Relaxed structures: SiO2

In SiO2, every Si atom was replaced by Zr, Sn or Hf. Each began in the structure of SiO2, and the atoms and the lattice relaxed within its symmetry.

SnO2 (I41/amd), relaxed in SCAN (VASP):
{"group": "I4_1/amd", "origin": 2, "cell": {"a": 3.995, "c": 10.186}, "sites": [["O", "8e", 0, 0.25, 0.1713], ["Sn", "4b", 0, 0.25, 0.375]]}
